Relaxed structures: LiCoC4O4

In LiCoC4O4, one Co atom in 4 was replaced by Rh or Ir. All runs used one cell of 40 atoms, in which the atoms and the lattice relaxed.

LiCoC4O4 (P-43m), relaxed in GAM (VASP):
{"group": "P-43m", "cell": {"a": 5.618}, "sites": [["C", "4e", 0.3207, 0.3207, 0.6793], ["Co", "1b", 0.5, 0.5, 0.5], ["Li", "1a", 0, 0, 0], ["O", "4e", 0.1999, 0.1999, 0.8001]]}

LiCoC4O4 (P-43m), relaxed in LDA (SIESTA):
{"group": "P-43m", "cell": {"a": 5.477}, "sites": [["C", "4e", 0.3192, 0.3192, 0.6808], ["Co", "1b", 0.5, 0.5, 0.5], ["Li", "1a", 0, 0, 0], ["O", "4e", 0.1946, 0.1946, 0.8054]]}

Rh substituting for Co in LiCoC4O4 (P-43m), 1 in 4, relaxed in HSE06 (VASP):
{"group": "I-43m", "cell": {"a": 11.244}, "sites": [["C", "8c", 0.097, 0.097, 0.097], ["C", "24g", 0.0881, 0.0881, 0.5901], ["Co", "6b", 0, 0, 0.5], ["Li", "8c", 0.2434, 0.2434, 0.7566], ["O", "8c", 0.1566, 0.1566, 0.1566], ["O", "24g", 0.147, 0.147, 0.6517], ["Rh", "2a", 0, 0, 0]]}

Rh substituting for Co in LiCoC4O4 (P-43m), 1 in 4, relaxed in PBEsol (VASP):
{"group": "I-43m", "cell": {"a": 11.252}, "sites": [["C", "8c", 0.0965, 0.0965, 0.0965], ["C", "24g", 0.0881, 0.0881, 0.59], ["Co", "6b", 0, 0, 0.5], ["Li", "8c", 0.2437, 0.2437, 0.7563], ["O", "8c", 0.1568, 0.1568, 0.1568], ["O", "24g", 0.1476, 0.1476, 0.6521], ["Rh", "2a", 0, 0, 0]]}

Rh substituting for Co in LiCoC4O4 (P-43m), 1 in 4, relaxed in r2SCAN (VASP):
{"group": "I-43m", "cell": {"a": 11.204}, "sites": [["C", "8c", 0.0974, 0.0974, 0.0974], ["C", "24g", 0.0887, 0.0887, 0.5906], ["Co", "6b", 0, 0, 0.5], ["Li", "8c", 0.2436, 0.2436, 0.7564], ["O", "8c", 0.1576, 0.1576, 0.1576], ["O", "24g", 0.148, 0.148, 0.6527], ["Rh", "2a", 0, 0, 0]]}

Rh substituting for Co in LiCoC4O4 (P-43m), 1 in 4, relaxed in GAM (VASP):
{"group": "I-43m", "cell": {"a": 11.329}, "sites": [["C", "8c", 0.0972, 0.0972, 0.0972], ["C", "24g", 0.0884, 0.0884, 0.5901], ["Co", "6b", 0, 0, 0.5], ["Li", "8c", 0.2434, 0.2434, 0.7566], ["O", "8c", 0.157, 0.157, 0.157], ["O", "24g", 0.1474, 0.1474, 0.6517], ["Rh", "2a", 0, 0, 0]]}

Rh substituting for Co in LiCoC4O4 (P-43m), 1 in 4, relaxed in LDA (SIESTA):
{"group": "I-43m", "cell": {"a": 11.046}, "sites": [["C", "8c", 0.098, 0.098, 0.098], ["C", "24g", 0.0889, 0.0889, 0.5911], ["Co", "6b", 0, 0, 0.5], ["Li", "8c", 0.2429, 0.2429, 0.7571], ["O", "8c", 0.1598, 0.1598, 0.1598], ["O", "24g", 0.1495, 0.1495, 0.6552], ["Rh", "2a", 0, 0, 0]]}

Ir substituting for Co in LiCoC4O4 (P-43m), 1 in 4, relaxed in HSE06 (VASP):
{"group": "I-43m", "cell": {"a": 11.243}, "sites": [["C", "8c", 0.0968, 0.0968, 0.0968], ["C", "24g", 0.0881, 0.0881, 0.5901], ["Co", "6b", 0, 0, 0.5], ["Ir", "2a", 0, 0, 0], ["Li", "8c", 0.2437, 0.2437, 0.7563], ["O", "8c", 0.1567, 0.1567, 0.1567], ["O", "24g", 0.147, 0.147, 0.6518]]}

Ir substituting for Co in LiCoC4O4 (P-43m), 1 in 4, relaxed in PBEsol (VASP):
{"group": "I-43m", "cell": {"a": 11.251}, "sites": [["C", "8c", 0.0965, 0.0965, 0.0965], ["C", "24g", 0.0881, 0.0881, 0.59], ["Co", "6b", 0, 0, 0.5], ["Ir", "2a", 0, 0, 0], ["Li", "8c", 0.2439, 0.2439, 0.7561], ["O", "8c", 0.1569, 0.1569, 0.1569], ["O", "24g", 0.1475, 0.1475, 0.6522]]}

Ir substituting for Co in LiCoC4O4 (P-43m), 1 in 4, relaxed in r2SCAN (VASP):
{"group": "I-43m", "cell": {"a": 11.201}, "sites": [["C", "8c", 0.0971, 0.0971, 0.0971], ["C", "24g", 0.0887, 0.0887, 0.5906], ["Co", "6b", 0, 0, 0.5], ["Ir", "2a", 0, 0, 0], ["Li", "8c", 0.2438, 0.2438, 0.7562], ["O", "8c", 0.1575, 0.1575, 0.1575], ["O", "24g", 0.148, 0.148, 0.6528]]}

Ir substituting for Co in LiCoC4O4 (P-43m), 1 in 4, relaxed in GAM (VASP):
{"group": "I-43m", "cell": {"a": 11.307}, "sites": [["C", "8c", 0.0953, 0.0953, 0.0953], ["C", "24g", 0.0886, 0.0886, 0.5901], ["Co", "6b", 0, 0, 0.5], ["Ir", "2a", 0, 0, 0], ["Li", "8c", 0.2453, 0.2453, 0.7547], ["O", "8c", 0.1554, 0.1554, 0.1554], ["O", "24g", 0.1479, 0.1479, 0.6516]]}

Ir substituting for Co in LiCoC4O4 (P-43m), 1 in 4, relaxed in LDA (SIESTA):
{"group": "I-43m", "cell": {"a": 11.033}, "sites": [["C", "8c", 0.0975, 0.0975, 0.0975], ["C", "24g", 0.0889, 0.0889, 0.5913], ["Co", "6b", 0, 0, 0.5], ["Ir", "2a", 0, 0, 0], ["Li", "8c", 0.2437, 0.2437, 0.7563], ["O", "8c", 0.1595, 0.1595, 0.1595], ["O", "24g", 0.1496, 0.1496, 0.6554]]}
